Relaxed structures: HfTiC

Films of HfTiC with (11-20) faces were cut to different thicknesses. Each has the bulk's composition, and bare surfaces. The in-plane lattice was held at the bulk's, and all atoms relaxed.

HfTiC (R3m), relaxed in vdW-DF-C09 (SIESTA):
{"group": "R3m", "cell": {"a": 3.171, "c": 14.893}, "sites": [["C", "3a", 0, 0, 0.5063], ["Hf", "3a", 0, 0, 0.7499], ["Ti", "3a", 0, 0, 0.2438]]}

The (11-20) surface of HfTiC (R3m), 4.7 Å film, relaxed in PBEsol (GPAW):
9
Lattice="5.2934 -0.0027 0 -1.8961 5.1534 0 0 0 16.1652" pbc="T T F"
Hf 2.428 3.887 6.507
Ti 1.039 1.289 6.607
C 0.65 5.118 6.564
Hf 3.556 1.247 8.083
C 1.667 2.587 8.083
Ti -0.066 3.911 8.083
Ti 1.039 1.289 9.558
C 0.65 5.118 9.601
Hf 2.428 3.887 9.658

The (11-20) surface of HfTiC (R3m), 4.7 Å film, relaxed in vdW-DF-C09 (SIESTA):
9
Lattice="5.2914 -0.0042 0 -1.8968 5.1553 0 0 0 16.1652" pbc="T T F"
Hf 2.431 3.897 6.494
Ti 1.026 1.309 6.614
C 0.635 5.104 6.553
Hf 3.564 1.227 8.083
C 1.698 2.595 8.083
Ti -0.067 3.893 8.083
Ti 1.026 1.309 9.551
C 0.635 5.104 9.612
Hf 2.431 3.897 9.672

The (11-20) surface of HfTiC (R3m), 6.3 Å film, relaxed in PBEsol (GPAW):
12
Lattice="5.2934 -0.0027 0 -1.8961 5.1534 0 0 0 17.7477" pbc="T T F"
Hf 2.436 3.943 6.497
Ti 1.012 1.26 6.635
C 0.591 5.062 6.556
C 1.679 2.591 8.044
Hf 3.528 1.256 8.079
Ti -0.002 3.917 8.13
Ti 0.946 1.34 9.617
C 2.627 0.014 9.704
Hf 2.579 3.832 9.669
Ti 0.064 3.837 11.113
C 1.539 2.485 11.192
Hf 3.385 1.367 11.251

The (11-20) surface of HfTiC (R3m), 6.3 Å film, relaxed in vdW-DF-C09 (SIESTA):
12
Lattice="5.2914 -0.0042 0 -1.8968 5.1553 0 0 0 17.7477" pbc="T T F"
Hf 2.442 3.95 6.498
C 0.58 5.053 6.542
Ti 1.004 1.276 6.632
C 1.684 2.593 8.049
Hf 3.535 1.248 8.072
Ti -0.01 3.911 8.133
Ti 0.939 1.333 9.615
C 2.633 0.015 9.699
Hf 2.587 3.826 9.675
Ti 0.055 3.854 11.116
C 1.528 2.475 11.206
Hf 3.391 1.373 11.25

The (11-20) surface of HfTiC (R3m), 7.9 Å film, relaxed in PBEsol (GPAW):
15
Lattice="5.2934 -0.0027 0 -1.8961 5.1534 0 0 0 19.3303" pbc="T T F"
Hf 2.417 3.924 6.476
C 0.587 5.077 6.555
Ti 0.982 1.252 6.651
Hf 3.53 1.257 8.054
C 1.68 2.583 8.052
Ti -0.012 3.893 8.112
Ti 0.997 1.375 9.665
Hf 2.56 3.867 9.665
C 0.707 5.148 9.665
Ti -0.012 3.893 11.218
Hf 3.53 1.257 11.276
C 1.68 2.583 11.279
Ti 0.982 1.252 12.68
C 0.587 5.077 12.775
Hf 2.417 3.924 12.855

The (11-20) surface of HfTiC (R3m), 7.9 Å film, relaxed in vdW-DF-C09 (SIESTA):
15
Lattice="5.2914 -0.0042 0 -1.8968 5.1553 0 0 0 19.3303" pbc="T T F"
Hf 2.422 3.933 6.472
C 0.577 5.071 6.541
Ti 0.97 1.262 6.655
Hf 3.536 1.25 8.053
C 1.687 2.586 8.053
Ti -0.017 3.886 8.113
Ti 0.99 1.375 9.665
Hf 2.57 3.871 9.665
C 0.704 5.146 9.665
Ti -0.017 3.886 11.218
Hf 3.536 1.25 11.277
C 1.687 2.586 11.278
Ti 0.97 1.262 12.676
C 0.577 5.071 12.789
Hf 2.422 3.933 12.859
